Relaxed structures: Ba2BiNbO6

One point defect at a time was put into Ba2BiNbO6: O vacancy (3-fold site); Ba vacancy (site 1 of 2); Nb interstitial. The perfect cell has 30 atoms. Its lattice was held, and the atoms relaxed.

Ba2BiNbO6 (R3), relaxed in PBEsol:
{"group": "R3", "cell": {"a": 5.958, "c": 16.337}, "sites": [["Ba", "3a", 0, 0, 0.3665], ["Ba", "3a", 0, 0, 0.6263], ["Bi", "3a", 0, 0, 0.1491], ["Nb", "3a", 0, 0, 0.8446], ["O", "9b", 0.0159, 0.7451, 0.7635], ["O", "9b", 0.0202, 0.4296, 0.5743]]}

A neutral O vacancy (3-fold site) in Ba2BiNbO6 (R3), 30-atom cell, relaxed in PBEsol:
29
Lattice="-5.9581 0 0 -2.9791 -5.1599 0 0 0 16.3366" pbc="T T T"
Ba -3.003 -1.757 0.722
O -4.155 -3.958 1.533
O -7.267 -4.79 1.598
O -6.456 -1.614 1.6
Nb -2.981 -5.104 2.611
Bi -5.977 -3.338 3.087
O -2.188 -3.638 3.778
O -4.493 -5.004 3.963
O -5.199 -1.308 3.952
Ba -2.896 -1.574 5.048
Ba -2.966 -4.993 6.18
O -7.149 -2.896 6.559
O -5.447 -5.026 7.203
Nb -6.043 -3.397 7.984
O -5.482 -1.467 8.09
Bi -3.302 -2.061 8.594
O -7.429 -3.658 9.254
O -4.727 -3.48 9.644
Ba -0.173 -0.26 10.249
Ba -6.063 -3.637 11.801
O -1.409 -1.411 12.399
O -4.303 -0.72 12.375
O -3.496 -3.533 12.46
Nb -3.065 -1.857 13.47
Bi -0.083 -0.11 13.87
O -2.221 -3.181 14.727
O -2.271 -0.403 14.665
O -4.554 -1.815 14.783
Ba -6.003 -3.519 15.896

A neutral Ba vacancy (site 1 of 2) in Ba2BiNbO6 (R3), 30-atom cell, spin-polarized, relaxed in PBEsol:
29
Lattice="-5.9581 0 0 -2.9791 -5.1599 0 0 0 16.3366" pbc="T T T"
Ba -2.979 -1.72 0.782
O -7.307 -4.712 1.503
O -4.182 -3.972 1.503
O -6.386 -1.636 1.503
Nb 0 0 2.501
Bi -5.958 -3.44 2.963
O -4.525 -5.013 3.861
O -8.037 -3.895 3.861
O -5.313 -1.412 3.861
Ba -2.979 -1.72 4.76
Ba 0 0 6.104
O -6.353 -5.077 6.764
O -4.343 -2.963 6.764
O -7.179 -2.279 6.764
Nb -5.958 -3.44 7.82
Bi -2.979 -1.72 8.318
O -5.488 -4.929 9.141
O -7.482 -3.102 9.141
O -4.904 -2.289 9.141
Ba -5.958 -3.44 11.307
O -3.76 -3.238 12.734
O -1.274 -1.637 12.734
O -3.903 -0.285 12.734
Nb -2.979 -1.72 13.613
Bi 0 0 13.925
O -2.498 -3.239 15.011
O -4.535 -1.378 15.011
O -1.905 -0.544 15.011
Ba -5.958 -3.44 15.567

A neutral Ba vacancy (site 1 of 2) in Ba2BiNbO6 (R3), 30-atom cell, spin-polarized, relaxed in r2SCAN (doubtful):
29
Lattice="-5.9865 0 0 -2.9932 -5.1845 0 0 0 16.5122" pbc="T T T"
Ba -2.993 -1.728 0.799
O -7.347 -4.719 1.524
O -4.213 -4.003 1.524
O -6.4 -1.647 1.524
Nb 0 0 2.52
Bi -5.987 -3.456 2.979
O -4.55 -5.05 3.873
O -8.085 -3.903 3.873
O -5.324 -1.416 3.873
Ba -2.993 -1.728 4.824
Ba 0 0 6.16
O -6.381 -5.091 6.845
O -4.374 -2.98 6.845
O -7.205 -2.297 6.845
Nb -5.987 -3.456 7.898
Bi -2.993 -1.728 8.416
O -5.507 -4.964 9.22
O -7.532 -3.117 9.22
O -4.921 -2.288 9.22
Ba -5.987 -3.456 11.42
O -3.815 -3.222 12.901
O -1.288 -1.693 12.901
O -3.876 -0.269 12.901
Nb -2.993 -1.728 13.761
Bi 0 0 14.103
O -2.544 -3.279 15.179
O -4.561 -1.342 15.179
O -1.875 -0.564 15.179
Ba -5.987 -3.456 15.717

A neutral Nb interstitial in Ba2BiNbO6 (R3), 30-atom cell, spin-polarized, relaxed in PBEsol:
31
Lattice="-5.9581 0 0 -2.9791 -5.1599 0 0 0 16.3366" pbc="T T T"
Ba -2.979 -1.72 0.536
Bi -5.958 -3.44 2.017
O -3.348 -3.526 2.296
O -1.231 -1.137 2.296
O -4.358 -0.497 2.296
Nb 0 0 3.132
Ba -2.979 -1.72 4.36
O -4.501 -4.542 4.584
O -7.641 -4.151 4.584
O -5.732 -1.627 4.584
Nb -5.958 -3.44 5.246
O -6.209 -5.116 6.702
O -4.381 -2.819 6.702
O -7.284 -2.385 6.702
Ba 0 0 6.698
Nb -5.958 -3.44 7.908
Bi -2.979 -1.72 8.145
O -4.899 -4.791 8.97
O -7.658 -3.682 8.97
O -5.318 -1.847 8.97
Ba 0 0 10.444
Ba -5.958 -3.44 11.022
O -3.865 -3.148 12.409
O -1.3 -1.773 12.409
O -3.773 -0.239 12.409
Nb -2.979 -1.72 13.318
Bi 0 0 13.766
O -2.548 -3.26 14.721
O -4.528 -1.323 14.721
O -1.861 -0.577 14.721
Ba -5.958 -3.44 14.752

A neutral Nb interstitial in Ba2BiNbO6 (R3), 30-atom cell, spin-polarized, relaxed in r2SCAN (doubtful):
31
Lattice="-5.9865 0 0 -2.9932 -5.1845 0 0 0 16.5122" pbc="T T T"
Ba -2.993 -1.728 0.548
Bi -5.987 -3.456 1.99
O -3.33 -3.558 2.335
O -1.24 -1.105 2.335
O -4.409 -0.521 2.335
Nb 0 0 3.178
Ba -2.993 -1.728 4.409
O -4.525 -4.539 4.645
O -7.655 -4.181 4.645
O -5.78 -1.649 4.645
Nb -5.987 -3.456 5.308
O -6.23 -5.175 6.793
O -4.376 -2.808 6.793
O -7.353 -2.385 6.793
Ba 0 0 6.783
Nb -5.987 -3.456 7.973
Bi -2.993 -1.728 8.193
O -4.881 -4.767 9.04
O -7.674 -3.758 9.04
O -5.404 -1.844 9.04
Ba 0 0 10.553
Ba -5.987 -3.456 11.104
O -3.944 -3.105 12.567
O -1.326 -1.863 12.567
O -3.71 -0.217 12.567
Nb -2.993 -1.728 13.459
Bi 0 0 13.919
Ba -5.987 -3.456 14.878
O -2.61 -3.306 14.882
O -4.551 -1.271 14.882
O -1.819 -0.607 14.882
